Relaxed structures: LiTi2O4

In LiTi2O4, one Ti atom in 10 (site 2 of 2) was replaced by Mo or Bi. All runs used one cell of 35 atoms, in which the atoms and the lattice relaxed.

LiTi2O4 (Imm2), relaxed in PBEsol:
{"group": "Imm2", "cell": {"a": 3.798, "b": 4.016, "c": 8.983}, "sites": [["Li", "2a", 0, 0, 0.6749], ["O", "2a", 0, 0, 0.3454], ["O", "2a", 0, 0, 0.8926], ["O", "2b", 0, 0.5, 0.1061], ["O", "2b", 0, 0.5, 0.6524], ["Ti", "2a", 0, 0, 0.1088], ["Ti", "2b", 0, 0.5, 0.8873]]}

Mo substituting for Ti (site 2 of 2) in LiTi2O4 (Imm2), 1 in 10, spin-polarized, relaxed in PBEsol:
35
Lattice="5.7863 2.013 -4.4183 5.7863 2.013 4.4183 1.9306 -6.0441 -4.4183" pbc="T T T"
O 7.722 -4.002 -5.733
O 5.787 -2.016 -5.552
Ti 5.795 -3.911 -5.405
O 9.671 -2.009 -5.401
O 1.915 -4.045 -3.523
Mo 5.787 -2.016 -3.465
O 9.66 0.013 -3.523
O 5.784 -4.08 -3.435
Ti 9.661 -2.07 -3.43
O 5.791 0.047 -3.435
Ti 5.794 1.986 -3.392
O 3.802 -2.002 -3.121
O 7.773 -2.03 -3.121
O 11.579 -2.037 -3.053
Li 11.574 -0.003 -3.073
O 7.715 2.013 -3.058
Li 3.822 -4.052 -2.969
Li 7.753 0.02 -2.969
Li 3.859 0.018 -2.836
O 5.787 -2.016 -1.367
O 1.941 -2.045 -1.321
O 9.634 -1.987 -1.321
O 9.639 1.983 -1.314
Ti 3.834 -2.082 -1.028
Ti 7.741 -1.95 -1.028
O 7.691 -0.01 -0.982
Ti 11.566 1.892 -0.987
Ti 7.715 2.013 -0.973
O 7.717 -4.026 -0.857
O 3.858 -0.006 -0.857
Ti 3.851 0.026 1.026
Ti 7.7 0.051 0.988
O 7.715 2.013 1.027
O 5.782 0.018 1.365
Li 5.785 1.994 1.582

Bi substituting for Ti (site 2 of 2) in LiTi2O4 (Imm2), 1 in 10, relaxed in PBEsol:
35
Lattice="5.7041 2.0125 -4.7317 5.7041 2.0125 4.7317 1.9299 -6.1178 -4.7317" pbc="T T T"
Ti 7.62 -4.049 -8.491
Ti 5.738 -4.125 -5.863
O 5.721 -2.061 -5.834
O 9.508 -2.09 -5.813
O 5.994 -4.247 -3.942
Ti 9.593 -2.025 -3.914
O 5.448 0.126 -3.942
O 9.585 -0.039 -3.734
Bi 5.721 -2.061 -3.537
O 7.608 2.004 -3.369
O 11.37 -2.069 -3.22
O 3.519 -2.056 -3.064
O 7.923 -2.065 -3.064
Li 3.67 -4.097 -3.043
Li 3.653 -0.004 -3.028
Li 7.772 -0.024 -3.043
Li 11.425 -0.048 -3.021
O 5.75 1.983 -1.666
O 9.466 2.026 -1.666
O 5.721 -2.061 -1.229
Ti 7.608 2.004 -1.177
O 9.603 -2.092 -1.058
O 1.839 -2.03 -1.058
O 7.638 -0.019 -1.082
Ti 11.409 2.016 -1.131
Ti 7.704 -2.087 -1.008
Ti 3.738 -2.035 -1.008
O 3.821 -0.009 -1.001
Ti 7.553 -0.084 0.817
O 7.608 2.004 0.769
O 7.561 -2.07 0.998
Ti 3.822 -0.072 0.972
O 5.777 -0.04 1.512
Li 5.859 2 1.704
O 5.691 2.005 3.73
